Relaxed structures: BaSi2

The amount of Ga in BaSi2 was varied, by putting it in place of one Si atom in cells of 24 and 12 atoms. In each cell the atoms and the lattice relaxed.

Ga substituting for Si in BaSi2 (P4332), 6.25% Ga, relaxed in r2SCAN (VASP) (doubtful):
{"group": "R3", "cell": {"a": 9.568, "c": 23.271}, "sites": [["Ba", "3a", 0, 0, 0.0634], ["Ba", "3a", 0, 0, 0.5614], ["Ba", "9b", 0.0017, 0.2521, 0.3126], ["Ba", "9b", 0.0827, 0.4153, 0.4787], ["Ga", "3a", 0, 0, 0.413], ["Si", "3a", 0, 0, 0.2104], ["Si", "3a", 0, 0, 0.7079], ["Si", "3a", 0, 0, 0.916], ["Si", "9b", 0.0537, 0.7782, 0.1949], ["Si", "9b", 0.0546, 0.6073, 0.3615], ["Si", "9b", 0.1064, 0.7222, 0.0976], ["Si", "9b", 0.1119, 0.7229, 0.5973]]}

Ga substituting for Si in BaSi2 (P4332), 6.25% Ga, relaxed in PBEsol (GPAW):
{"group": "R3", "cell": {"a": 9.501, "c": 23.09}, "sites": [["Ba", "3a", 0, 0, 0.0631], ["Ba", "3a", 0, 0, 0.5614], ["Ba", "9b", 0.0013, 0.252, 0.3125], ["Ba", "9b", 0.0826, 0.4155, 0.4788], ["Ga", "3a", 0, 0, 0.4121], ["Si", "3a", 0, 0, 0.2111], ["Si", "3a", 0, 0, 0.7084], ["Si", "3a", 0, 0, 0.9154], ["Si", "9b", 0.0541, 0.6059, 0.3617], ["Si", "9b", 0.0551, 0.779, 0.1952], ["Si", "9b", 0.1065, 0.7242, 0.0975], ["Si", "9b", 0.1128, 0.7245, 0.5971]]}

Ga substituting for Si in BaSi2 (P4332), 12.5% Ga, relaxed in r2SCAN (VASP) (doubtful):
{"group": "R3", "cell": {"a": 9.614, "c": 11.61}, "sites": [["Ba", "3a", 0, 0, 0.8731], ["Ba", "9b", 0.0005, 0.7477, 0.3764], ["Ga", "3a", 0, 0, 0.1706], ["Si", "3a", 0, 0, 0.5804], ["Si", "9b", 0.0562, 0.2757, 0.6106], ["Si", "9b", 0.1059, 0.3848, 0.805]]}

Ga substituting for Si in BaSi2 (P4332), 12.5% Ga, relaxed in PBEsol (GPAW):
{"group": "R3", "cell": {"a": 9.549, "c": 11.52}, "sites": [["Ba", "3a", 0, 0, 0.8735], ["Ba", "9b", 0.0807, 0.6667, 0.0431], ["Ga", "3a", 0, 0, 0.1727], ["Si", "3a", 0, 0, 0.579], ["Si", "9b", 0.0572, 0.448, 0.2767], ["Si", "9b", 0.1063, 0.383, 0.8052]]}
